Tetragonal Sc3Cu2Zn from first principles

The starting structure is a calculated one from the Alexandria database (agm002313737).

r2SCAN: meta-GGA DFT (VASP), gave the structure
PBEsol: plane-wave DFT (Quantum ESPRESSO), relaxed for itself
PET-OMat-S: machine-learned potential, relaxed for itself
revTPSS: meta-GGA DFT (VASP), at the r2SCAN geometry

Computing times, on virtual CPUs of a shared Intel Xeon server
Method | k-points | One run
r2SCAN (VASP) | 11×11×4 | not given
r2SCAN (GPAW) | 11×11×4 | 3.9 min on 8 CPUs
PBEsol (Quantum ESPRESSO) | 11×11×4 | not given
MS-PBEl (VASP) | 11×11×4 | not given
revTPSS (VASP) | 11×11×4 | not given
PET-OMat-S | n/a | under 1 s on 1 CPU
One run is the wall time to compute the 6-atom cell from scratch, at fixed geometry with those k-points, plus any analysis of its bands, orbitals and charges, which differs between methods.

The density of states is a broadened average over interpolated bands, and can be 20% or more from the value at the Fermi level itself. The k-mesh alone can make changes of about 3% in the density of states, so its trend here is hardly resolved.

{"space_group": "P4/mmm (No. 123)", "abc_angstrom": [3.256, 3.256, 9.928], "angles": [90, 90, 90], "sites": [["Sc", "1a", 0, 0, 0], ["Sc", "2g", 0, 0, 0.3257], ["Cu", "2h", 0.5, 0.5, 0.1662], ["Zn", "1d", 0.5, 0.5, 0.5]]}

Formation energy (eV/atom): r2SCAN gives −0.325, PBEsol gives −0.311, PET-OMat-S gives −0.308
Bulk modulus (GPa): PET-OMat-S gives 79
Density of states within 0.4 eV of E_F (states/eV per atom): r2SCAN gives 0.70, PBEsol gives 0.85, revTPSS gives 0.84

At 0 K, PET-OMat-S finds no imaginary vibration in a supercell of 24 atoms.